Relaxed structures: Ca5Mg

Films of Ca5Mg with (110) faces were cut to different thicknesses. Each has the bulk's composition, and bare surfaces. The in-plane lattice was held at the bulk's, and all atoms relaxed.

Ca5Mg (P4/mmm), relaxed in PBEsol (our DFT code):
{"group": "P4/mmm", "cell": {"a": 3.936, "c": 14.47}, "sites": [["Ca", "1a", 0, 0, 0], ["Ca", "2g", 0, 0, 0.3668], ["Ca", "2h", 0.5, 0.5, 0.1836], ["Mg", "1d", 0.5, 0.5, 0.5]]}

Ca5Mg (P4/mmm), relaxed in LDA (CP2K):
{"group": "P4/mmm", "cell": {"a": 3.932, "c": 14.317}, "sites": [["Ca", "1a", 0, 0, 0], ["Ca", "2g", 0, 0, 0.3668], ["Ca", "2h", 0.5, 0.5, 0.1836], ["Mg", "1d", 0.5, 0.5, 0.5]]}

The (110) surface of Ca5Mg (P4/mmm), 5.6 Å film, relaxed in r2SCAN (our DFT code):
12
Lattice="14.6465 0 0 0 5.6777 0 0 0 15.7834" pbc="T T F"
Ca 5.317 2.839 6.521
Ca 9.33 2.839 6.521
Ca 2.667 0 6.561
Ca 11.979 0 6.561
Ca 0 2.839 6.558
Mg 7.323 0 6.681
Mg 7.323 2.839 9.102
Ca 0 0 9.225
Ca 2.667 2.839 9.222
Ca 11.979 2.839 9.222
Ca 5.317 0 9.263
Ca 9.33 0 9.263

The (110) surface of Ca5Mg (P4/mmm), 5.6 Å film, relaxed in PBEsol (our DFT code):
12
Lattice="14.4693 0 0 0 5.5665 0 0 0 15.7834" pbc="T T F"
Ca 5.242 2.783 6.536
Ca 9.228 2.783 6.536
Ca 2.633 0 6.582
Ca 11.837 0 6.582
Ca 0 2.783 6.583
Mg 7.235 0 6.704
Mg 7.235 2.783 9.079
Ca 0 0 9.2
Ca 5.242 0 9.248
Ca 9.228 0 9.248
Ca 2.633 2.783 9.201
Ca 11.837 2.783 9.201

The (110) surface of Ca5Mg (P4/mmm), 5.6 Å film, relaxed in LDA (CP2K):
12
Lattice="14.3248 0 0 0 5.5597 0 0 0 15.7834" pbc="T T F"
Ca 5.188 2.78 6.549
Ca 9.137 2.78 6.549
Ca 2.604 0 6.573
Ca 11.72 0 6.573
Ca 0 2.78 6.578
Mg 7.162 0 6.673
Mg 7.162 2.78 9.11
Ca 0 0 9.205
Ca 5.188 0 9.235
Ca 9.137 0 9.235
Ca 2.604 2.78 9.21
Ca 11.72 2.78 9.21

The (110) surface of Ca5Mg (P4/mmm), 8.4 Å film, relaxed in r2SCAN (our DFT code):
18
Lattice="14.6465 0 0 0 5.6777 0 0 0 18.5669" pbc="T T F"
Ca 2.669 0 6.526
Ca 11.978 0 6.526
Ca 0 2.839 6.522
Ca 5.345 2.839 6.519
Ca 9.302 2.839 6.519
Mg 7.323 0 6.618
Ca 0 0 9.283
Ca 5.319 0 9.283
Ca 9.327 0 9.283
Ca 2.669 2.839 9.283
Mg 7.323 2.839 9.283
Ca 11.978 2.839 9.283
Mg 7.323 0 11.949
Ca 2.669 0 12.041
Ca 11.978 0 12.041
Ca 0 2.839 12.045
Ca 5.345 2.839 12.048
Ca 9.302 2.839 12.048

The (110) surface of Ca5Mg (P4/mmm), 8.4 Å film, relaxed in PBEsol (our DFT code):
18
Lattice="14.4693 0 0 0 5.5665 0 0 0 18.5669" pbc="T T F"
Ca 2.621 0 6.57
Ca 11.848 0 6.57
Ca 0 2.783 6.573
Ca 5.264 2.783 6.567
Ca 9.205 2.783 6.567
Mg 7.235 0 6.69
Ca 0 0 9.283
Ca 5.224 0 9.283
Ca 9.246 0 9.283
Ca 2.63 2.783 9.283
Mg 7.235 2.783 9.283
Ca 11.839 2.783 9.283
Mg 7.235 0 11.877
Ca 2.621 0 11.997
Ca 11.848 0 11.997
Ca 0 2.783 11.994
Ca 5.264 2.783 12
Ca 9.205 2.783 12

The (110) surface of Ca5Mg (P4/mmm), 8.4 Å film, relaxed in LDA (CP2K):
18
Lattice="14.3248 0 0 0 5.5597 0 0 0 18.5669" pbc="T T F"
Ca 2.59 0 6.566
Ca 11.735 0 6.566
Ca 0 2.78 6.566
Ca 5.207 2.78 6.569
Ca 9.118 2.78 6.569
Mg 7.162 0 6.68
Ca 0 0 9.283
Ca 5.178 0 9.283
Ca 9.147 0 9.283
Ca 2.602 2.78 9.283
Mg 7.162 2.78 9.283
Ca 11.723 2.78 9.283
Mg 7.162 0 11.887
Ca 2.59 0 12.001
Ca 11.735 0 12.001
Ca 0 2.78 12.001
Ca 5.207 2.78 11.998
Ca 9.118 2.78 11.998

The (110) surface of Ca5Mg (P4/mmm), 11.1 Å film, relaxed in r2SCAN (our DFT code):
24
Lattice="14.6465 0 0 0 5.6777 0 0 0 21.3503" pbc="T T F"
Ca 2.679 0 6.517
Ca 11.968 0 6.517
Ca 0 2.839 6.504
Ca 5.361 2.839 6.46
Ca 9.285 2.839 6.46
Mg 7.323 0 6.582
Mg 7.323 2.839 9.174
Ca 0 0 9.259
Ca 5.375 0 9.284
Ca 9.272 0 9.284
Ca 2.681 2.839 9.252
Ca 11.965 2.839 9.252
Ca 2.681 0 12.098
Ca 11.965 0 12.098
Ca 0 2.839 12.091
Ca 5.375 2.839 12.067
Ca 9.272 2.839 12.067
Mg 7.323 0 12.176
Ca 0 0 14.846
Ca 2.679 2.839 14.833
Mg 7.323 2.839 14.768
Ca 11.968 2.839 14.833
Ca 5.361 0 14.891
Ca 9.285 0 14.891

The (110) surface of Ca5Mg (P4/mmm), 11.1 Å film, relaxed in PBEsol (our DFT code):
24
Lattice="14.4693 0 0 0 5.5665 0 0 0 21.3503" pbc="T T F"
Ca 5.28 2.783 6.529
Ca 9.19 2.783 6.529
Ca 2.635 0 6.59
Ca 11.834 0 6.59
Ca 0 2.783 6.581
Mg 7.235 0 6.669
Mg 7.235 2.783 9.2
Ca 0 0 9.287
Ca 5.286 0 9.308
Ca 9.183 0 9.308
Ca 2.643 2.783 9.279
Ca 11.826 2.783 9.279
Ca 5.286 2.783 12.042
Ca 9.183 2.783 12.042
Ca 2.643 0 12.071
Mg 7.235 0 12.15
Ca 11.826 0 12.071
Ca 0 2.783 12.063
Mg 7.235 2.783 14.682
Ca 0 0 14.769
Ca 5.28 0 14.821
Ca 9.19 0 14.821
Ca 2.635 2.783 14.761
Ca 11.834 2.783 14.761

The (110) surface of Ca5Mg (P4/mmm), 11.1 Å film, relaxed in LDA (CP2K):
24
Lattice="14.3248 0 0 0 5.5597 0 0 0 21.3503" pbc="T T F"
Ca 5.227 2.78 6.532
Ca 9.098 2.78 6.532
Ca 2.607 0 6.588
Mg 7.162 0 6.632
Ca 11.718 0 6.588
Ca 0 2.78 6.584
Mg 7.162 2.78 9.221
Ca 0 0 9.292
Ca 5.243 0 9.3
Ca 9.082 0 9.3
Ca 2.624 2.78 9.284
Ca 11.701 2.78 9.284
Ca 2.624 0 12.066
Mg 7.162 0 12.129
Ca 11.701 0 12.066
Ca 0 2.78 12.058
Ca 5.243 2.78 12.05
Ca 9.082 2.78 12.05
Mg 7.162 2.78 14.718
Ca 0 0 14.766
Ca 5.227 0 14.819
Ca 9.098 0 14.819
Ca 2.607 2.78 14.762
Ca 11.718 2.78 14.762
